Relaxed structures: Ga2Al3P3Sb2

In Ga2Al3P3Sb2, one Sb atom in 6 (site 2 of 2) was replaced by Si, Sn or Bi. All runs used one cell of 30 atoms, in which the atoms and the lattice relaxed.

Ga2Al3P3Sb2 (Cm), relaxed in r2SCAN (VASP):
{"group": "Cm", "cell": {"a": 13.463, "b": 4.056, "c": 9.937, "beta": 119.58}, "sites": [["Al", "2a", 0.0006, 0, 0.0276], ["Al", "2a", 0.2801, 0.5, 0.1671], ["Al", "2a", 0.3899, 0, 0.5976], ["Ga", "2a", 0.1127, 0.5, 0.4071], ["Ga", "2a", 0.2134, 0, 0.7979], ["P", "2a", 0.0985, 0.5, 0.1578], ["P", "2a", 0.2008, 0, 0.5498], ["P", "2a", 0.3007, 0.5, 0.942], ["Sb", "2a", 0.0069, 0, 0.7655], ["Sb", "2a", 0.3964, 0, 0.3376]]}

Ga2Al3P3Sb2 (Cm), relaxed in PBEsol (VASP):
{"group": "Cm", "cell": {"a": 13.435, "b": 4.045, "c": 9.913, "beta": 119.61}, "sites": [["Al", "2a", 0.0006, 0, 0.0288], ["Al", "2a", 0.2794, 0.5, 0.1657], ["Al", "2a", 0.39, 0, 0.5976], ["Ga", "2a", 0.1131, 0.5, 0.4079], ["Ga", "2a", 0.2136, 0, 0.7974], ["P", "2a", 0.0985, 0.5, 0.1589], ["P", "2a", 0.2004, 0, 0.5496], ["P", "2a", 0.3001, 0.5, 0.9405], ["Sb", "2a", 0.0077, 0, 0.7669], ["Sb", "2a", 0.3966, 0, 0.3369]]}

Si substituting for Sb (site 2 of 2) in Ga2Al3P3Sb2 (Cm), 1 in 6, relaxed in r2SCAN (VASP):
30
Lattice="6.7247 -5.9487 0.02 6.7247 5.9487 0.02 -4.865 0 8.6622" pbc="T T T"
P 9.134 -1.996 0.539
P 2.409 0.013 0.519
P 9.091 1.983 0.534
Ga 2.869 -1.984 1.769
Ga 9.593 0.002 1.789
Ga 3.073 1.983 1.794
Si 5.473 1.983 1.997
Sb 5.486 -1.949 2.054
Sb 12.211 -0.034 2.074
Al 6.23 0.18 3.44
Al 6.23 3.786 3.44
Al 6.288 -3.966 3.529
P 1.804 -1.988 3.9
P 8.528 0.006 3.92
P 1.864 1.983 3.883
Ga 2.32 -3.966 5.145
Ga 2.298 0.005 5.159
Ga 2.298 3.96 5.159
Sb 4.892 -3.966 5.75
Sb 4.881 0.002 5.699
Sb 4.881 3.964 5.699
P 1.287 -3.966 7.304
Al 5.652 -1.96 7.278
Al -1.073 -0.023 7.258
P 1.306 0.005 7.325
Al 5.612 1.983 7.271
P 1.306 3.961 7.325
Al -4.725 0.005 8.436
Al 2 -1.988 8.456
Al 1.901 1.983 8.585

Si substituting for Sb (site 2 of 2) in Ga2Al3P3Sb2 (Cm), 1 in 6, relaxed in PBEsol (VASP):
30
Lattice="6.7149 -5.9248 0.0204 6.7149 5.9248 0.0204 -4.8573 0 8.6463" pbc="T T T"
P 2.405 0.014 0.532
P 9.078 1.975 0.546
P 9.12 -1.989 0.552
Ga 2.862 -1.977 1.773
Ga 9.576 0.002 1.793
Ga 3.06 1.975 1.793
Sb 5.474 -1.936 2.043
Si 5.454 1.975 1.976
Sb 12.189 -0.039 2.063
Al 6.221 0.19 3.433
Al 6.221 3.76 3.433
Al 6.274 -3.95 3.524
P 1.805 -1.98 3.896
P 8.52 0.005 3.916
P 1.865 1.975 3.872
Ga 2.317 -3.95 5.134
Ga 2.292 0.006 5.143
Ga 2.292 3.944 5.143
Sb 4.88 -3.95 5.749
Sb 4.869 0.002 5.689
Sb 4.869 3.948 5.689
P 1.288 -3.95 7.28
Al 5.649 -1.948 7.279
Al -1.065 -0.027 7.258
P 1.312 0.007 7.301
Al 5.607 1.975 7.27
P 1.312 3.943 7.301
Al 2.003 -1.981 8.435
Al -4.712 0.006 8.414
Al 1.905 1.975 8.561

Sn substituting for Sb (site 2 of 2) in Ga2Al3P3Sb2 (Cm), 1 in 6, relaxed in r2SCAN (VASP):
30
Lattice="6.7687 -5.9855 0.0175 6.7687 5.9855 0.0175 -4.9002 0 8.7073" pbc="T T T"
P 9.158 -1.995 0.52
P 2.389 0 0.503
P 9.192 1.995 0.514
Ga 2.881 -1.993 1.763
Ga 9.65 -0.003 1.78
Ga 2.917 1.995 1.781
Sn 5.495 1.995 1.987
Sb 5.516 -1.948 2.055
Sb 12.285 -0.048 2.072
Al 6.286 -3.99 3.55
Al 6.321 0.068 3.585
Al 6.321 3.922 3.585
P 1.863 -1.997 3.927
P 8.632 0.001 3.945
P 1.823 1.995 3.914
Ga 2.349 -3.99 5.188
Ga 2.336 0.006 5.168
Ga 2.336 3.984 5.168
Sb 4.916 -3.99 5.786
Sb 4.913 -0.001 5.788
Sb 4.913 3.991 5.788
P 1.308 -3.99 7.347
Al 5.671 -1.998 7.304
Al -1.098 0.002 7.287
P 1.304 0.002 7.318
Al 5.681 1.995 7.295
P 1.304 3.988 7.318
Al 1.995 -1.98 8.48
Al 1.999 1.995 8.486
Al 1.995 5.97 8.48

Sn substituting for Sb (site 2 of 2) in Ga2Al3P3Sb2 (Cm), 1 in 6, relaxed in PBEsol (VASP):
30
Lattice="6.7577 -5.9616 0.0171 6.7577 5.9616 0.0171 -4.8927 0 8.6887" pbc="T T T"
P 9.143 -1.989 0.532
P 2.385 0.001 0.515
P 9.181 1.987 0.524
Ga 2.874 -1.984 1.763
Ga 9.631 -0.003 1.78
Ga 2.902 1.987 1.783
Sb 5.503 -1.931 2.042
Sn 5.476 1.987 1.961
Sb 12.261 -0.056 2.059
Al 6.268 -3.974 3.54
Al 6.309 0.083 3.578
Al 6.309 3.892 3.578
P 1.866 -1.99 3.918
P 8.623 0.002 3.935
P 1.821 1.987 3.905
Ga 2.33 0.007 5.15
Ga 2.33 3.968 5.15
Ga 2.345 -3.974 5.172
Sb 4.902 -3.974 5.779
Sb 4.898 -0.001 5.78
Sb 4.898 3.976 5.78
P 1.311 -3.974 7.321
Al 5.667 -1.99 7.303
Al -1.091 0.003 7.286
P 1.307 0.004 7.29
Al 5.677 1.987 7.29
P 1.307 3.97 7.29
Al 1.995 -1.971 8.455
Al 2.007 1.987 8.458
Al 1.995 5.945 8.455

Bi substituting for Sb (site 2 of 2) in Ga2Al3P3Sb2 (Cm), 1 in 6, relaxed in r2SCAN (VASP):
30
Lattice="6.7436 -6.0933 -0.0043 6.7436 6.0933 -0.0043 -4.91 0 8.6597" pbc="T T T"
P 9.136 -2.028 0.494
P 2.392 -0.003 0.498
P 9.157 2.031 0.489
Ga 2.872 -2.031 1.746
Ga 9.616 0 1.742
Ga 2.823 2.031 1.746
Sb 5.498 -2.035 2.025
Sb 12.242 0.004 2.02
Bi 5.501 2.031 2.023
Al 6.244 -4.062 3.481
Al 6.266 -0.033 3.504
Al 6.266 4.095 3.504
P 1.835 -2.029 3.897
P 8.579 -0.002 3.893
P 1.812 2.031 3.903
Ga 2.313 -4.062 5.133
Ga 2.321 -0.002 5.127
Ga 2.321 4.064 5.127
Sb 4.884 -4.062 5.732
Sb 4.891 -0.003 5.744
Sb 4.891 4.065 5.744
Al 5.616 -2.038 7.211
Al -1.127 0.007 7.216
Al 5.632 2.031 7.206
P 1.285 -4.062 7.291
P 1.278 0 7.278
P 1.278 4.062 7.278
Al 1.956 -2.025 8.413
Al 8.7 -0.006 8.409
Al 1.985 2.031 8.378

Bi substituting for Sb (site 2 of 2) in Ga2Al3P3Sb2 (Cm), 1 in 6, relaxed in PBEsol (VASP):
30
Lattice="6.7301 -6.078 -0.0048 6.7301 6.078 -0.0048 -4.9008 0 8.6381" pbc="T T T"
P 9.118 -2.023 0.505
P 2.388 -0.003 0.51
P 9.141 2.026 0.501
Ga 2.861 -2.026 1.745
Ga 9.591 0 1.74
Ga 2.81 2.026 1.746
Sb 5.482 -2.03 2.008
Sb 12.212 0.004 2.003
Bi 5.485 2.026 2.004
Al 6.229 -4.052 3.472
Al 6.25 -0.034 3.497
Al 6.25 4.086 3.497
P 1.836 -2.024 3.889
P 8.566 -0.002 3.884
P 1.813 2.026 3.896
Ga 2.305 -4.052 5.112
Ga 2.314 -0.002 5.107
Ga 2.314 4.054 5.107
Sb 4.866 -4.052 5.722
Sb 4.874 -0.003 5.737
Sb 4.874 4.055 5.737
Al 5.608 -2.034 7.205
Al -1.122 0.008 7.21
P 1.28 0 7.249
Al 5.626 2.026 7.2
P 1.28 4.052 7.249
P 1.29 -4.052 7.264
Al 1.99 2.026 8.343
Al 1.958 -2.019 8.382
Al 8.688 -0.007 8.377
